Relaxed structures: Hf2Zr3C5

Films of Hf2Zr3C5 with (100) faces were cut to different thicknesses. Each has the bulk's composition, and bare surfaces. Indices refer to the conventional cell of the ordered crystal (C2/m). On the cubic axes of the simpler crystal in which Zr and Hf aren't told apart, (100) is of the type {211}. The in-plane lattice was held at the bulk's, and all atoms relaxed.

Hf2Zr3C5 (C2/m), relaxed in PBEsol:
{"group": "C2/m", "cell": {"a": 10.89, "b": 3.285, "c": 8.043, "beta": 119.5}, "sites": [["C", "2a", 0, 0, 0], ["C", "4i", 0.0991, 0.5, 0.3982], ["C", "4i", 0.1997, 0, 0.8028], ["Hf", "4i", 0.0999, 0.5, 0.9006], ["Zr", "2c", 0, 0, 0.5], ["Zr", "4i", 0.2003, 0, 0.2993]]}

The (100) surface of Hf2Zr3C5 (C2/m), 4.7 Å film, relaxed in r2SCAN:
10
Lattice="8.1111 0 0 0 3.3122 0 0 0 16.7972" pbc="T T F"
C 0.133 1.656 6.738
Zr 4.111 1.656 6.681
Hf 1.292 0 7.414
C 5.254 0 7.439
C 2.704 1.656 8.399
Zr 6.759 1.656 8.399
C 0.154 0 9.359
Hf 4.116 0 9.383
Zr 1.297 1.656 10.116
C 5.274 1.656 10.059

The (100) surface of Hf2Zr3C5 (C2/m), 4.7 Å film, relaxed in PBEsol:
10
Lattice="8.0425 0 0 0 3.2848 0 0 0 16.7972" pbc="T T F"
C 0.123 1.642 6.724
Zr 4.076 1.642 6.682
Hf 1.293 0 7.425
C 5.222 0 7.452
C 2.681 1.642 8.399
Zr 6.702 1.642 8.399
C 0.14 0 9.346
Hf 4.07 0 9.372
Zr 1.286 1.642 10.115
C 5.239 1.642 10.074

The (100) surface of Hf2Zr3C5 (C2/m), 9.5 Å film, relaxed in r2SCAN:
20
Lattice="8.1111 0 0 0 3.3122 0 0 0 21.5367" pbc="T T F"
Zr 4.074 1.656 6.645
C 0.209 1.656 6.737
C 5.225 0 7.364
Hf 1.305 0 7.531
Zr 6.814 1.656 8.277
C 2.772 1.656 8.372
C 0.001 0 9.3
Hf 4.05 0 9.369
C 5.397 1.656 10.291
Zr 1.366 1.656 10.375
C 2.715 0 11.246
Zr 6.746 0 11.162
C -0.001 1.656 12.237
Hf 4.062 1.656 12.168
C 5.34 0 13.165
Zr 1.297 0 13.259
Hf 6.806 1.656 14.006
C 2.887 1.656 14.172
C 7.902 0 14.8
Zr 4.037 0 14.891

The (100) surface of Hf2Zr3C5 (C2/m), 9.5 Å film, relaxed in PBEsol:
20
Lattice="8.0425 0 0 0 3.2848 0 0 0 21.5367" pbc="T T F"
C 0.198 1.642 6.738
Zr 4.042 1.642 6.67
C 5.2 0 7.399
Hf 1.305 0 7.553
Zr 6.739 1.642 8.32
C 2.733 1.642 8.386
C 0.006 0 9.311
Hf 4.017 0 9.383
C 5.352 1.642 10.287
Zr 1.348 1.642 10.369
C 2.691 0 11.25
Zr 6.695 0 11.168
Hf 4.026 1.642 12.154
C 8.037 1.642 12.226
Zr 1.304 0 13.217
C 5.31 0 13.15
Hf 6.738 1.642 13.984
C 2.843 1.642 14.138
C 7.845 0 14.799
Zr 4.002 0 14.867

The (100) surface of Hf2Zr3C5 (C2/m), 14.2 Å film, relaxed in r2SCAN:
30
Lattice="8.1111 0 0 0 3.3122 0 0 0 26.2762" pbc="T T F"
Zr 4.092 1.656 6.632
C 0.209 1.656 6.708
C 5.237 0 7.348
Hf 1.312 0 7.506
C 2.77 1.656 8.339
Zr 6.82 1.656 8.265
C 0.007 0 9.275
Hf 4.067 0 9.373
Zr 1.365 1.656 10.325
C 5.388 1.656 10.266
C 2.724 0 11.224
Zr 6.751 0 11.199
Hf 4.07 1.656 12.208
C 8.103 1.656 12.183
Zr 1.352 0 13.138
C 5.408 0 13.138
C 2.712 1.656 14.093
Hf 6.746 1.656 14.068
Zr 4.065 0 15.077
C 8.091 0 15.052
Zr 1.34 1.656 15.951
C 5.427 1.656 16.01
Hf 6.748 0 16.903
C 2.697 0 17.001
C 8.046 1.656 17.938
Zr 3.996 1.656 18.011
Hf 1.392 0 18.77
C 5.578 0 18.928
C 2.495 1.656 19.569
Zr 6.724 1.656 19.644

The (100) surface of Hf2Zr3C5 (C2/m), 14.2 Å film, relaxed in PBEsol:
30
Lattice="8.0425 0 0 0 3.2848 0 0 0 26.2762" pbc="T T F"
C 0.2 1.642 6.736
Zr 4.061 1.642 6.673
C 5.213 0 7.4
Hf 1.313 0 7.553
Zr 6.748 1.642 8.328
C 2.737 1.642 8.374
C 0.011 0 9.309
Hf 4.035 0 9.402
Zr 1.353 1.642 10.348
C 5.35 1.642 10.283
C 2.704 0 11.24
Zr 6.699 0 11.223
Hf 4.035 1.642 12.212
C 8.034 1.642 12.193
Zr 1.341 0 13.138
C 5.362 0 13.138
C 2.69 1.642 14.083
Hf 6.689 1.642 14.064
C 8.021 0 15.036
Zr 4.026 0 15.053
Zr 1.329 1.642 15.928
C 5.375 1.642 15.993
Hf 6.689 0 16.874
C 2.67 0 16.967
Zr 3.977 1.642 17.948
C 7.987 1.642 17.902
Hf 1.368 0 18.724
C 5.511 0 18.876
C 2.482 1.642 19.54
Zr 6.664 1.642 19.603

The (100) surface of Hf2Zr3C5 (C2/m), 19.0 Å film, relaxed in r2SCAN:
40
Lattice="8.1111 0 0 0 3.3122 0 0 0 31.0156" pbc="T T F"
Zr 4.097 1.656 6.612
C 0.207 1.656 6.691
C 5.239 0 7.329
Hf 1.311 0 7.485
Zr 6.824 1.656 8.247
C 2.774 1.656 8.314
C 0.01 0 9.253
Hf 4.07 0 9.353
C 5.392 1.656 10.248
Zr 1.366 1.656 10.313
C 2.724 0 11.197
Zr 6.754 0 11.187
Hf 4.076 1.656 12.19
C 8.11 1.656 12.159
Zr 1.349 0 13.134
C 5.408 0 13.112
C 2.72 1.656 14.063
Hf 6.758 1.656 14.077
Zr 4.067 0 15.032
C 8.083 0 15.023
Zr 1.341 1.656 15.984
C 5.437 1.656 15.993
Hf 6.761 0 16.939
C 2.688 0 16.953
C 0 1.656 17.903
Zr 4.06 1.656 17.882
Hf 1.332 0 18.826
C 5.41 0 18.857
C 2.684 1.656 19.818
Zr 6.765 1.656 19.829
Zr 4.042 0 20.703
C 0.017 0 20.768
Hf 1.338 1.656 21.663
C 5.399 1.656 21.763
C 2.635 0 22.701
Zr 6.696 0 22.768
Hf 4.097 1.656 23.531
C 0.169 1.656 23.686
C 5.202 0 24.325
Zr 1.311 0 24.403

The (100) surface of Hf2Zr3C5 (C2/m), 19.0 Å film, relaxed in PBEsol:
40
Lattice="8.0425 0 0 0 3.2848 0 0 0 31.0156" pbc="T T F"
C 0.206 1.642 6.735
Zr 4.067 1.642 6.671
C 5.218 0 7.4
Hf 1.317 0 7.551
Zr 6.754 1.642 8.328
C 2.744 1.642 8.371
C 0.017 0 9.306
Hf 4.04 0 9.402
C 5.356 1.642 10.284
Zr 1.357 1.642 10.355
C 2.707 0 11.235
Zr 6.704 0 11.229
C 0.001 1.642 12.188
Hf 4.043 1.642 12.216
C 5.367 0 13.133
Zr 1.341 0 13.154
C 2.697 1.642 14.075
Hf 6.701 1.642 14.089
Zr 4.032 0 15.037
C 8.018 0 15.028
Zr 1.33 1.642 15.979
C 5.388 1.642 15.987
C 2.666 0 16.941
Hf 6.704 0 16.927
Zr 4.022 1.642 17.861
C 8.038 1.642 17.883
Hf 1.319 0 18.8
C 5.362 0 18.828
C 2.656 1.642 19.781
Zr 6.702 1.642 19.787
C 0.007 0 20.731
Zr 4.006 0 20.661
Hf 1.323 1.642 21.614
C 5.346 1.642 21.709
C 2.619 0 22.645
Zr 6.651 0 22.688
Hf 4.046 1.642 23.465
C 0.144 1.642 23.615
Zr 1.295 0 24.344
C 5.157 0 24.281
